Relaxed structures: KNaTa2O6

In KNaTa2O6, one O atom in 24 (4-fold site) was replaced by N or Cl. All runs used one cell of 40 atoms, in which the atoms and the lattice relaxed.

KNaTa2O6 (P4/mmm), relaxed in PBEsol:
{"group": "P4/mmm", "cell": {"a": 3.965, "c": 7.928}, "sites": [["K", "1d", 0.5, 0.5, 0.5], ["Na", "1c", 0.5, 0.5, 0], ["O", "1a", 0, 0, 0], ["O", "1b", 0, 0, 0.5], ["O", "4i", 0, 0.5, 0.2454], ["Ta", "2g", 0, 0, 0.2479]]}

N substituting for O (4-fold site) in KNaTa2O6 (P4/mmm), 1 in 24, spin-polarized, relaxed in PBEsol:
{"group": "Imm2", "cell": {"a": 7.926, "b": 7.954, "c": 15.884}, "sites": [["K", "4c", 0.2485, 0.5, 0.25], ["K", "4c", 0.25, 0, 0.2497], ["N", "2b", 0, 0.5, 0.3825], ["Na", "4c", 0.2457, 0, 0.0059], ["Na", "4c", 0.25, 0, 0.5072], ["O", "2a", 0, 0, 0.1219], ["O", "2a", 0, 0, 0.3657], ["O", "2a", 0, 0, 0.631], ["O", "2a", 0, 0, 0.8715], ["O", "2b", 0, 0.5, 0.1172], ["O", "2b", 0, 0.5, 0.6136], ["O", "2b", 0, 0.5, 0.8787], ["O", "4d", 0, 0.2213, 0.5003], ["O", "4d", 0, 0.2432, 0.9983], ["O", "4d", 0, 0.2528, 0.2474], ["O", "4d", 0, 0.2591, 0.7489], ["O", "8e", 0.2489, 0.2563, 0.3759], ["O", "8e", 0.2498, 0.2507, 0.6205], ["Ta", "4d", 0, 0.2463, 0.3791], ["Ta", "4d", 0, 0.249, 0.8776], ["Ta", "4d", 0, 0.249, 0.6253], ["Ta", "4d", 0, 0.2498, 0.1262]]}

Cl substituting for O (4-fold site) in KNaTa2O6 (P4/mmm), 1 in 24, relaxed in PBEsol:
40
Lattice="-0.0001 7.9075 -0.0005 -8.1753 0.0001 -0.0031 4.0906 3.9532 7.8755" pbc="T T T"
O -4.032 0.003 0.002
Na -6.033 1.88 0.065
Na -6.033 6.033 0.066
Na -1.975 1.655 0.194
Na -1.973 6.248 0.187
O -2.126 3.958 1.746
O -6.176 7.911 1.818
O -4.148 1.976 1.915
O -0.073 1.981 1.909
Ta -4.05 3.956 1.901
Ta 0.127 3.956 1.922
O -4.151 5.937 1.916
O -0.072 5.932 1.909
Ta -4.046 7.91 1.973
O -2.103 7.909 2.043
Ta 0.091 7.91 1.957
O -6.173 3.956 2.125
K -2.029 2.088 3.844
K -2.03 5.827 3.845
O -4.044 3.956 3.908
O -0.086 3.957 3.917
O -4.304 7.91 3.948
K -6.113 2.004 3.96
K -6.113 5.91 3.959
O 0.173 7.91 3.951
O -2.067 7.919 5.494
Ta -4.028 3.955 5.901
Ta 0.04 3.959 5.903
O 2.007 3.963 5.894
O -4.039 5.948 5.896
O -0.101 5.946 5.907
Ta -3.894 7.91 5.888
Ta -0.242 7.913 5.888
O -4.055 9.873 5.897
O -0.086 9.874 5.907
O -2.077 3.95 6.011
Cl 2.019 7.896 6.673
O -3.658 7.912 7.834
O -0.466 7.911 7.85
O 3.946 3.957 7.874
